Relaxed structures: Zn2SSe

Films of Zn2SSe with (11-20) faces were cut to different thicknesses. Each has the bulk's composition, and bare surfaces. Indices refer to the conventional cell of the ordered crystal (R3m). On the cubic axes of the simpler crystal in which S and Se aren't told apart, (11-20) is of the type {110}. The in-plane lattice was held at the bulk's, and all atoms relaxed.

Zn2SSe (R3m), relaxed in PBE (GPAW):
{"group": "R3m", "cell": {"a": 3.947, "c": 19.358}, "sites": [["S", "3a", 0, 0, 0.8746], ["Se", "3a", 0, 0, 0.3756], ["Zn", "3a", 0, 0, 0.5036], ["Zn", "3a", 0, 0, 0.9962]]}

The (11-20) surface of Zn2SSe (R3m), 4.0 Å film, relaxed in PBE (GPAW):
8
Lattice="6.8429 -0.0004 0 -2.2768 6.4469 0 0 0 14.9763" pbc="T T F"
Se 5.536 0.924 6.234
S 0.971 4.15 6.445
Zn -0.948 3.124 7.18
Zn 1.294 6.307 7.161
Zn 2.432 3.084 7.815
Zn -2.087 6.348 7.796
S 2.11 0.926 8.531
Se 4.398 4.148 8.742

The (11-20) surface of Zn2SSe (R3m), 5.9 Å film, relaxed in PBE (GPAW):
12
Lattice="6.8429 -0.0004 0 -2.2768 6.4469 0 0 0 16.9527" pbc="T T F"
Se 5.689 0.796 6.289
S 1.105 4.073 6.451
Zn -0.918 3.111 6.861
Zn 1.287 6.305 6.931
Zn 6.715 0.163 8.476
S 2.153 0.903 8.476
Zn 2.065 3.307 8.476
Se 4.42 4.123 8.476
Zn 1.287 6.305 10.022
Zn -0.918 3.111 10.092
S 1.105 4.073 10.501
Se 5.689 0.796 10.663

The (11-20) surface of Zn2SSe (R3m), 7.9 Å film, relaxed in PBE (GPAW):
16
Lattice="6.8429 -0.0004 0 -2.2768 6.4469 0 0 0 18.929" pbc="T T F"
Se 5.677 0.804 6.211
S 1.109 4.069 6.466
Zn -0.889 3.073 6.948
Zn 1.34 6.286 7.019
Zn 6.798 0.106 8.281
Zn 2.129 3.26 8.392
S 2.191 0.872 8.517
Se 4.47 4.093 8.552
Se 5.608 0.87 10.377
S 1.052 4.096 10.412
Zn 3.267 0.036 10.537
Zn 5.66 3.33 10.648
Zn 2.478 3.062 11.91
Zn -2.028 6.296 11.981
S 2.247 0.846 12.463
Se 4.539 4.027 12.718
